Crystal record: Mg2Hg2S3Te (Cmmm)

This crystal was derived from Mg2Cd2S3Te (Cmmm; itself made from MgCdS2 by substitution) by replacing Cd by Hg.

Our DFT code relaxed the cell in PBEsol, with our DFT code's soft PAW datasets, plane waves to 420 eV, Gaussian smearing of 0.1 eV. A copy was also relaxed with the hybrid HSE06 (our DFT code), the machine-learned potential PET-OMat-S and r2SCAN (our DFT code).

Computing times, on virtual CPUs of a shared AMD EPYC server
Method | k-points | One run
PBEsol (our DFT code) | 6×6×9 | 36 s on 1 CPU
r2SCAN (our DFT code) | 6×6×9 | 40 s on 1 CPU
MS-PBEl (VASP) | 6×6×9 | not given
HSE06 (our DFT code) | 5×5×7 | 43 s on 4 CPUs
PET-OMat-S | n/a | under 1 s on 1 CPU
One run is the wall time to compute the 8-atom cell from scratch, at fixed geometry with those k-points, plus any analysis of its bands, orbitals and charges, which differs between methods.

A machine-learned potential finds that this structure, once disturbed, distorts and gains at least 149 meV per atom. The formation energy's elemental references include the S8 molecule. HSE06 tends to make a metal's bands too wide and its moments too large, so a GGA is often nearer to measurement. The density of states is a broadened average over interpolated bands, and can be 20% or more from the value at the Fermi level itself.

Orthorhombic, Cmmm (No. 65), with a = 7.780 Å, b = 11.271 Å, c = 3.855 Å
Mg 4j (0, 0.2376, 1/2)
S 4e (1/4, 1/4, 0), 2d (0, 0, 1/2)
Hg 4g (0.234, 0, 0)
Te 2c (0, 1/2, 1/2)

Property | PBEsol | HSE06 | PET-OMat-S | r2SCAN
Formation energy (eV/atom) | −0.634 | −0.652 | −0.542 | −0.712
Volume per atom (Å³) | 21.13 | 21.56 | 22.11 | 21.73
Bulk modulus (GPa) | 72 | 70 | 61 | 69
Density of states at E_F (states/eV per atom) | 0.23 | 0.14 | n/a | 0.18
Shear modulus (GPa) | 28 | 31 | 25 | 30
Debye temperature from elasticity (K) | 248 | 261 | 237 | 256
Highest phonon at Γ (cm⁻¹) | 232 | 239 | 218 | 237

It has no band gap in PBEsol, and the states at the Fermi level are mainly Te p and S p. It has none in HSE06 either.

At 0 K, PBEsol finds no imaginary vibration at the zone centre, though r2SCAN finds it unstable, with imaginary vibration at the zone centre (down to 47i cm⁻¹).